Relaxed structures: Zr3Ti2Ag

In Zr3Ti2Ag, a fraction x of the Ti atoms was replaced by V. Every composition used one cell of 12 atoms with 4 of these sites, and the atoms and the lattice relaxed.

Zr3Ti2Ag (P4/mmm), relaxed in PBEsol:
{"group": "P4/mmm", "cell": {"a": 3.064, "c": 12.411}, "sites": [["Ag", "1d", 0.5, 0.5, 0.5], ["Ti", "2h", 0.5, 0.5, 0.168], ["Zr", "1a", 0, 0, 0], ["Zr", "2g", 0, 0, 0.33]]}

Zr3V2Ag (P4/mmm), relaxed in PBEsol:
{"group": "P4/mmm", "cell": {"a": 3.218, "c": 10.518}, "sites": [["Ag", "1d", 0.5, 0.5, 0.5], ["V", "2h", 0.5, 0.5, 0.156], ["Zr", "1a", 0, 0, 0], ["Zr", "2g", 0, 0, 0.3145]]}
